Monoclinic SrZn2Cl5F from first principles

SrZn2Cl5F was derived from SrZn2F6 (C2/m) by replacing 83.3% of the F by Cl in an ordered pattern.

Structure relaxed by r2SCAN in our DFT code. Also run on that structure: the hybrid HSE06 (VASP). Relaxed separately: PBEsol (our DFT code) and the machine-learned potential SevenNet-0+D3(BJ).

Computing times, on virtual CPUs of a shared Intel Xeon server
Method | k-points | One run
r2SCAN (our DFT code) | 8×8×4 | 5.5 min on 2 CPUs
PBEsol (our DFT code) | 8×8×4 | 3.2 min on 2 CPUs
r2SCAN+D4 (our DFT code) | 8×8×4 | 3.1 min on 2 CPUs
DD-RSH-CAM (our DFT code) | 4×4×3 | 5.2 min on 2 CPUs
HSE06 (VASP) | 4×4×3 | not given
SevenNet-0+D3(BJ) | n/a | under 1 s on 1 CPU
One run is the wall time to compute the 9-atom cell from scratch, at fixed geometry with those k-points, plus any analysis of its bands, orbitals and charges, which differs between methods. One run of DD-RSH-CAM (our DFT code) leaves out the run for its permittivity.

The cell's proportions changed by 54% as it relaxed. A machine-learned potential finds that this structure, once disturbed, distorts and gains at least 21 meV per atom.

The crystal is monoclinic (Cm). Its primitive cell in extended XYZ format, in Å:
9
Lattice="-2.5325 -7.4677 -0.7505 2.5325 -7.4677 -0.7505 0 6.2518 7.2331" pbc="T T T"
Cl 0 4.133 5.104
Cl 0 -12.913 0.58
Cl 0 -1.474 2.747
Cl 0 0.614 5.897
Cl 0 -8.922 -0.18
F 0 -7.641 3.228
Zn 0 0.606 3.719
Zn 0 -9.243 2.041
Sr 0 -8.577 5.524

At 0 K, r2SCAN finds it unstable, with imaginary vibration at the zone centre (down to 114i cm⁻¹).

Band gap (eV): r2SCAN gives 4.87, HSE06 gives 5.76, PBEsol gives 4.22
Formation energy (eV/atom): r2SCAN gives −1.990, PBEsol gives −1.769, SevenNet-0+D3(BJ) gives −1.842
Volume per atom (Å³): r2SCAN gives 27.76, PBEsol gives 27.45, SevenNet-0+D3(BJ) gives 26.41
Harmonic-mean electron mass (m_e): r2SCAN gives 0.564, PBEsol gives 0.557
Mean electronic permittivity: r2SCAN gives 2.49, PBEsol gives 2.65

In r2SCAN the gap is indirect; the valence edge is mainly Cl p; the conduction edge is mainly Zn s and Sr s. The hybrid DD-RSH-CAM in our DFT code disagrees on the band gap, giving 8.23 eV.